Tetragonal BaHfSn2O6 from first principles

This crystal was modelled from BaZrSn2O6 (P4mm; itself made from BaPbZrTiO6 by substitution) by replacing Zr by Hf.

VASP relaxed the cell in PBEsol, with PBE PAW potentials (O, Sn_d, Ba_sv_GW, Hf_pv), a 520 eV cutoff, Gaussian smearing of 0.02 eV. That geometry also served for the hybrid HSE06 (VASP). A copy was also relaxed with the machine-learned potential MACE-MPA-0 and r2SCAN (GPAW).

Computing times, on virtual CPUs of a shared Intel Xeon server
Method | k-points | One run
PBEsol (VASP) | 7×7×3 | not given
OFR2 (VASP) | 7×7×3 | not given
r2SCAN (GPAW) | 7×7×3 | 7.2 min on 8 CPUs
r2SCANh (VASP) | 4×4×2 | not given
HSE06 (VASP) | 4×4×2 | not given
MACE-MPA-0 | n/a | under 1 s on 1 CPU
One run is the wall time to compute the 10-atom cell from scratch, at fixed geometry with those k-points, plus any analysis of its bands, orbitals and charges, which differs between methods. Semilocal runs correct the energies, forces and stresses of HSE06 (VASP) for a coarse k-mesh, and a single run's time leaves them out.

A machine-learned potential finds that this structure, once disturbed, distorts and gains at least 35 meV per atom. The HSE06 k-mesh is coarse, which can put its gap about 0.05 eV off.

The crystal is tetragonal (P4mm). Its primitive cell in POSCAR format:
BaHfSn2O6
1.0
4.1142 0 0
0 4.1142 0
0 0 8.2345
O Hf Sn Ba
6 1 2 1
Direct
0.5 0 0.2884
0.5 0 0.7964
0 0.5 0.2884
0 0.5 0.7964
0.5 0.5 0.0228
0.5 0.5 0.5309
0.5 0.5 0.2655
0.5 0.5 0.7747
0 0 0.9905
0 0 0.5062

Hf has 6 O at 2.00 to 2.19 Å.

Method | Band gap (eV) | Formation energy (eV/atom) | Volume per atom (Å³) | Harmonic-mean electron mass (m_e)
PBEsol | 2.50 | −2.453 | 13.94 | 0.505
HSE06 | 3.86 | n/a | n/a | 0.530
MACE-MPA-0 | n/a | −2.485 | 14.59 | n/a
r2SCAN | 3.11 | n/a | 14.13 | n/a

In PBEsol the gap is indirect; the valence edge is mainly O p; the conduction edge is mainly Sn s and O p.

At 0 K, MACE-MPA-0 finds it unstable, with imaginary vibration at the zone centre (down to 128i cm⁻¹).